Relaxed structures: CuGaI4

The amount of Si in CuGaI4 was varied, by putting it in place of one Ga atom in cells of 36 and 24 atoms. In each cell the atoms and the lattice relaxed.

CuGaI4 (C2/m), relaxed in PBE+D3(BJ) (GPAW):
{"group": "C2/m", "cell": {"a": 13.525, "b": 3.986, "c": 6.927, "beta": 99.65}, "sites": [["Cu", "2d", 0, 0.5, 0.5], ["Ga", "2a", 0, 0, 0], ["I", "4i", 0.1181, 0, 0.371], ["I", "4i", 0.126, 0.5, 0.8769]]}

Si substituting for Ga in CuGaI4 (C2/m), 16.7% Si, relaxed in PBE+D3(BJ) (GPAW):
{"group": "C2/m", "cell": {"a": 17.789, "b": 11.891, "c": 13.529, "beta": 129.41}, "sites": [["Cu", "4i", 0.2486, 0.5, 0.2462], ["Cu", "8j", 0.2442, 0.3335, 0.7556], ["Ga", "2d", 0, 0.5, 0.5], ["Ga", "4g", 0, 0.3286, 0], ["Ga", "4h", 0, 0.1659, 0.5], ["I", "4i", 0.0591, 0, 0.6865], ["I", "4i", 0.0614, 0.5, 0.1849], ["I", "4i", 0.1849, 0.5, 0.5706], ["I", "4i", 0.1898, 0, 0.0671], ["I", "8j", 0.0587, 0.3328, 0.6865], ["I", "8j", 0.0627, 0.1684, 0.19], ["I", "8j", 0.1853, 0.3337, 0.065], ["I", "8j", 0.1857, 0.1671, 0.5715], ["Si", "2a", 0, 0, 0]]}

Si substituting for Ga in CuGaI4 (C2/m), 25% Si, relaxed in PBE+D3(BJ) (GPAW) (doubtful):
{"group": "P-1", "cell": {"a": 8.975, "b": 9.281, "c": 10.536, "alpha": 73.71, "beta": 65.23, "gamma": 70.72}, "sites": [["Cu", "2i", 0.1196, 0.8539, 0.6228], ["Cu", "2i", 0.3691, 0.6045, 0.8738], ["Ga", "1h", 0.5, 0.5, 0.5], ["Ga", "2i", 0.2426, 0.7568, 0.2422], ["I", "2i", 0.0381, 0.7227, 0.8994], ["I", "2i", 0.099, 0.161, 0.7146], ["I", "2i", 0.1554, 0.5923, 0.5278], ["I", "2i", 0.213, 0.0177, 0.3493], ["I", "2i", 0.2901, 0.4784, 0.1536], ["I", "2i", 0.3505, 0.9073, 0.9652], ["I", "2i", 0.4086, 0.3389, 0.7812], ["I", "2i", 0.4616, 0.768, 0.5972], ["Si", "1a", 0, 0, 0]]}
